Orthorhombic RuPtCu2Al2 from first principles

The starting structure is that of Al2Cu (I4/mcm), with 1/4 of the Al replaced by Pt and 1/4 of the Al replaced by Ru in one ordered arrangement.

r2SCAN: meta-GGA DFT (our DFT code), gave the structure
HSE06: hybrid DFT (our DFT code), relaxed for itself
HSEsol+SOC: hybrid DFT (our DFT code), relaxed for itself
PET-OMAD-S: machine-learned potential, relaxed for itself

Computing times, on virtual CPUs of a shared AMD EPYC server
Method | k-points | One run
r2SCAN (our DFT code) | 9×9×9 | 85 s on 1 CPU
r2SCAN (VASP) | 9×9×9 | not given
TM (VASP) | 9×9×9 | not given
rSCAN (VASP) | 9×9×9 | not given
HSE06 (our DFT code) | 7×7×7 | 81 s on 4 CPUs
HSEsol+SOC (our DFT code) | 7×7×7 | 2.7 min on 16 CPUs
PET-OMAD-S | n/a | under 1 s on 1 CPU
One run is the wall time to compute the 6-atom cell from scratch, at fixed geometry with those k-points, plus any analysis of its bands, orbitals and charges, which differs between methods.

A machine-learned potential finds that this structure, once disturbed, distorts and gains at least 295 meV per atom. HSE06 tends to make a metal's bands too wide and its moments too large, so a GGA is often nearer to measurement. HSEsol+SOC tends to make a metal's bands too wide and its moments too large, so a GGA is often nearer to measurement. HSEsol is HSE06's screened hybrid on PBEsol in place of PBE. The density of states is a broadened average over interpolated bands, and can be 20% or more from the value at the Fermi level itself. The k-mesh alone can make changes of about 3% in the density of states, so its trend here is hardly resolved.

Formation energy (eV/atom): r2SCAN gives −0.121, HSE06 gives −0.145, PET-OMAD-S gives −0.094
Volume per atom (Å³): r2SCAN gives 13.94, HSE06 gives 14.03, HSEsol+SOC gives 13.63, PET-OMAD-S gives 13.74
Density of states at E_F (states/eV per atom): r2SCAN gives 0.48, HSE06 gives 0.34, HSEsol+SOC gives 0.33

It has no band gap in r2SCAN. It has none in HSE06 or HSEsol+SOC either.

At 0 K, PET-OMAD-S finds it unstable, with imaginary vibration at the zone centre (down to 76i cm⁻¹).

{"space_group": "Fmm2 (No. 42)", "abc_angstrom": [4.843, 9.441, 7.316], "angles": [90, 90, 90], "sites": [["Al", "8c", 0, 0.134, 0.0009], ["Cu", "8b", 0.25, 0.25, 0.2542], ["Ru", "4a", 0, 0, 0.3157], ["Pt", "4a", 0, 0, 0.674]]}